Computed properties of WMoC (I41md)

This crystal was modelled from TiMoC (I41md; itself made from Ti2N by substitution) by replacing Ti by W.

PBEsol: plane-wave DFT, gave the structure
PET-OMat-S: machine-learned potential, relaxed for itself

Computing times, on virtual CPUs of a shared Intel Xeon (Granite Rapids) server
Method | k-points | One run
PBEsol | 13×13×13 | 2.3 min on 1 CPU
r2SCAN | 13×13×13 | 2.2 min on 1 CPU
PET-OMat-S | n/a | under 1 s on 1 CPU
One run is the wall time to compute the 6-atom cell from scratch, at fixed geometry with those k-points, plus any analysis of its bands, orbitals and charges, which differs between methods.

The formation energy's elemental references include diamond-cubic C. The plasma energy is the unscreened one, from the bands' slopes on the Fermi surface, which was sampled on a fine grid of its own, and not on the k-mesh. It is not the plasmon's energy, which is shifted by transitions between bands. Among metals that have been measured, Drude fits to optical data mostly come within 10% of such values for simple and noble metals. They are up to about 40% lower for transition metals and their compounds, and lower still for strongly correlated ones. The mean over directions is a root mean square. Spin-orbit coupling can matter with W: in tests on metals with 5d elements, it lowered the plasma energy by 5% typically and 17% at most. The resistivity is only the part that phonons cause in a perfect, ordered crystal, by the Boltzmann equation with harmonic phonons and no thermal expansion. In tests, half of 39 compounds measured 1.2 to 2 times PBEsol's, in part from their defects. A third measured more, carbides often several times as much, and a few somewhat less. Spin-orbit coupling is left out, and can matter with W: in tests with Ta, W, Re, Ir and Pt, leaving it out put the resistivity 4 to 36% low. The mean over directions is the inverse of the mean conductivity, and is near a polycrystal's value.

The crystal is tetragonal (I41md). Its primitive cell in extended XYZ format, in Å:
6
Lattice="-2.1353 2.1353 3.9904 2.1353 -2.1353 3.9904 2.1353 2.1353 -3.9904" pbc="T T T"
C 0 2.135 0.002
C 0 0 5.987
W 2.135 0 1.924
W 0 0 3.92
Mo 0 2.135 2.064
Mo 0 0 0.069

Property | PBEsol | PET-OMat-S
Formation energy (eV/atom) | −0.097 | −0.015
Volume per atom (Å³) | 12.13 | 12.64
Resistivity from phonons at 300 K (mean over directions), in μΩ cm | 21.2 | n/a
Drude plasma energy (mean over directions), in eV | 4.84 | n/a

It has no band gap in PBEsol, and the states at the Fermi level are mainly Mo d and W d.

At 0 K, PBEsol finds no imaginary vibration in a supercell of 162 atoms.